Crystal record: Re2CrMn3 (R-3m)

Re2CrMn3 was built from Mo2CrMn3 (R-3m) by replacing Mo by Re.

VASP relaxed the cell in PBEsol, with PBE PAW potentials (Cr_pv, Mn_pv, Re), a 500 eV cutoff, Gaussian smearing of 0.1 eV. A copy was also relaxed with the hybrid HSE06 (our DFT code), the machine-learned potential PET-OMat-S and r2SCAN (our DFT code).

Computing times, on virtual CPUs of a shared AMD EPYC server
Method | k-points | One run
PBEsol (VASP) | 9×9×9 | not given
TM (VASP) | 9×9×9 | not given
r2SCAN (our DFT code) | 9×9×9 | 22 s on 1 CPU
HSE06 (our DFT code) | 7×7×7 | 23 s on 4 CPUs
HSE12s (our DFT code) | 7×7×7 | 26 s on 4 CPUs
RPA@r2SCAN (VASP) | n/a | not given
PET-OMat-S | n/a | under 1 s on 1 CPU
One run is the wall time to compute the 6-atom cell from scratch, at fixed geometry with those k-points, plus any analysis of its bands, orbitals and charges, which differs between methods. The RPA's time for a cell covers about twenty starts of its program, on the primitive cell and several k-meshes, which count as one run.

The properties listed below are for a state with no moment on Cr or Mn. The formation energy's elemental references include antiferromagnetic fcc Mn. HSE06 tends to make a metal's bands too wide and its moments too large, so a GGA is often nearer to measurement. The density of states is a broadened average over interpolated bands, and can be 20% or more from the value at the Fermi level itself.

The crystal is trigonal (R-3m). Its primitive cell in extended XYZ format, in Å:
6
Lattice="2.3254 1.3426 3.7539 -2.3254 1.3426 3.7539 0 -2.6851 3.7539" pbc="T T T"
Cr 0 0 0
Mn 0 -1.343 1.877
Mn 1.163 0.671 1.877
Mn -1.163 0.671 1.877
Re 0 0 4.231
Re 0 0 7.031

Property | Method and value
Formation energy (eV/atom) | PBEsol gives −0.138, PET-OMat-S gives −0.126, r2SCAN gives 0.145
Volume per atom (Å³) | PBEsol gives 11.72, HSE06 gives 11.62, PET-OMat-S gives 12.12, r2SCAN gives 11.84
Bulk modulus (GPa) | HSE06 gives 369, PET-OMat-S gives 289, r2SCAN gives 347
Density of states at E_F (states/eV per atom) | PBEsol gives 0.75, HSE06 gives 0.49, r2SCAN gives 0.73
Shear modulus (GPa) | HSE06 gives 152, PET-OMat-S gives 124, r2SCAN gives 171
Debye temperature from elasticity (K) | HSE06 gives 484, PET-OMat-S gives 440, r2SCAN gives 513

It has no band gap in PBEsol, and the states at the Fermi level are mainly Mn d and Re d. It has none in HSE06 or HSE12s either.

At 0 K, r2SCAN finds no imaginary vibration at the zone centre, though HSE06 finds it unstable, with imaginary vibration at the zone centre (down to 223i cm⁻¹). The RPA's numerical error is about 5 meV per atom in a crystal with a clear gap and 15 in one without, or at times three times that, so it doesn't resolve smaller differences. Its formation energies count from magnetic elements whose own energies can be 0.1 to 0.2 eV per atom off. In RPA@r2SCAN (VASP), at the PBEsol geometry and so with some strain energy, this crystal's formation energy from the elements is −0.048 eV/atom.